Computed properties of WRu2Zn (P4/mmm)

This crystal was derived from WRu2Ga (P4/mmm) by replacing Ga by Zn.

The geometry is from r2SCAN (500 eV cutoff) under symmetry constraints. Values from the hybrid HSE06 follow a separate relaxation.

Computing times, on virtual CPUs of a shared AMD EPYC server
Method | k-points | One run
r2SCAN | 13×13×6 | 29 s on 1 CPU
r2SCAN+D3(BJ)-ATM+SOC | 13×13×6 | 41 s on 1 CPU
HSE06 | 11×11×5 | 23 s on 4 CPUs
One run is the wall time to compute the 4-atom cell from scratch, at fixed geometry with those k-points, plus any analysis of its bands, orbitals and charges, which differs between methods.

The plasma energy is the unscreened one, from the bands' slopes on the Fermi surface, which was sampled on a fine grid of its own, and not on the k-mesh. It is not the plasmon's energy, which is shifted by transitions between bands. Among metals that have been measured, Drude fits to optical data mostly come within 10% of such values for simple and noble metals. They are up to about 40% lower for transition metals and their compounds, and lower still for strongly correlated ones. The mean over directions is a root mean square, and can be far from the value in any one direction: here the values in the basal plane and along c differ by a factor of up to 2.8. Spin-orbit coupling can matter with W: in tests on metals with 5d elements, it lowered the plasma energy by 5% typically and 17% at most. The product ρλ of resistivity and mean free path follows from the Fermi surface alone, which was sampled on a fine grid of its own, and not on the k-mesh. It assumes one mean free path λ for all electrons, and gives neither ρ nor λ by itself. The smaller it is, the less resistivity a thin film's or wire's surfaces add. As a guide to real films it is rough: among metals that have been measured, fits to resistivity against thickness match it for some, and are larger for most, at times tenfold. The mean over directions is a harmonic one, and can be far from the value in any one direction: here the values in the basal plane and along c differ by a factor of up to 6.1. Spin-orbit coupling can matter with W: in tests on W and Pt, it raised ρλ by 10 to 25%. HSE06 tends to make a metal's bands too wide and its moments too large, so a GGA is often nearer to measurement.

Method | Formation energy (eV/atom) | Volume per atom (Å³) | Drude plasma energy (mean over directions), in eV | Resistivity times mean free path, ρλ (mean over directions), in 10⁻¹⁶ Ω m²
r2SCAN | −0.119 | 14.11 | 4.42 | 13.13
HSE06 | −0.184 | 14.08 | n/a | n/a

It has no band gap in r2SCAN, and the states at the Fermi level are mainly Ru d and W d. It has none in HSE06 either.

At 0 K, HSE06 finds no imaginary vibration at the zone centre.

The crystal is tetragonal (P4/mmm). Its primitive cell in fractional coordinates:
a, b, c = 3.068, 3.068, 5.996 Å; α, β, γ = 90°, 90°, 90°
Zn 0.5 0.5 0.5
Ru 0 0 0.2495
Ru 0 0 0.7505
W 0.5 0.5 0